Relaxed structures: InGaSeTe

In InGaSeTe, one Te atom in 8 (next to 3 Ga) was replaced by Sb or I. All runs used one cell of 32 atoms, in which the atoms and the lattice relaxed.

Sb substituting for Te (next to 3 Ga) in InGaSeTe (P3m1), 1 in 8, relaxed in PBE+D3(BJ) (VASP):
{"group": "P3m1", "cell": {"a": 8.118, "c": 16.464}, "sites": [["Ga", "1a", 0, 0, 0.8433], ["Ga", "1b", "1/3", "2/3", 0.3232], ["Ga", "3d", 0.3162, 0.1581, 0.325], ["Ga", "3d", 0.5002, 0.0004, 0.8431], ["In", "1a", 0, 0, 0.6838], ["In", "1b", "1/3", "2/3", 0.1637], ["In", "3d", 0.3326, 0.1663, 0.1654], ["In", "3d", 0.5004, 0.0009, 0.6833], ["Sb", "1a", 0, 0, 0.4106], ["Se", "1a", 0, 0, 0.0868], ["Se", "1b", "1/3", "2/3", 0.9061], ["Se", "3d", 0.3334, 0.1667, 0.9065], ["Se", "3d", 0.5003, 0.0006, 0.0876], ["Te", "1b", "1/3", "2/3", 0.59], ["Te", "3d", 0.3324, 0.1662, 0.589], ["Te", "3d", 0.5015, 0.0031, 0.3976]]}

I substituting for Te (next to 3 Ga) in InGaSeTe (P3m1), 1 in 8, relaxed in PBE+D3(BJ) (VASP) (doubtful):
{"group": "P3m1", "cell": {"a": 8.134, "c": 16.68}, "sites": [["Ga", "1a", 0, 0, 0.8445], ["Ga", "1b", "1/3", "2/3", 0.3225], ["Ga", "3d", 0.3686, 0.1843, 0.3191], ["Ga", "3d", 0.5002, 0.0005, 0.8439], ["I", "1a", 0, 0, 0.3891], ["In", "1a", 0, 0, 0.6869], ["In", "1b", "1/3", "2/3", 0.1644], ["In", "3d", 0.3389, 0.1695, 0.1611], ["In", "3d", 0.5007, 0.0013, 0.6862], ["Se", "1a", 0, 0, 0.0906], ["Se", "1b", "1/3", "2/3", 0.9054], ["Se", "3d", 0.0035, 0.5017, 0.0855], ["Se", "3d", 0.3334, 0.1667, 0.9065], ["Te", "1b", "1/3", "2/3", 0.594], ["Te", "3d", 0.0048, 0.5024, 0.4054], ["Te", "3d", 0.3323, 0.1662, 0.5932]]}
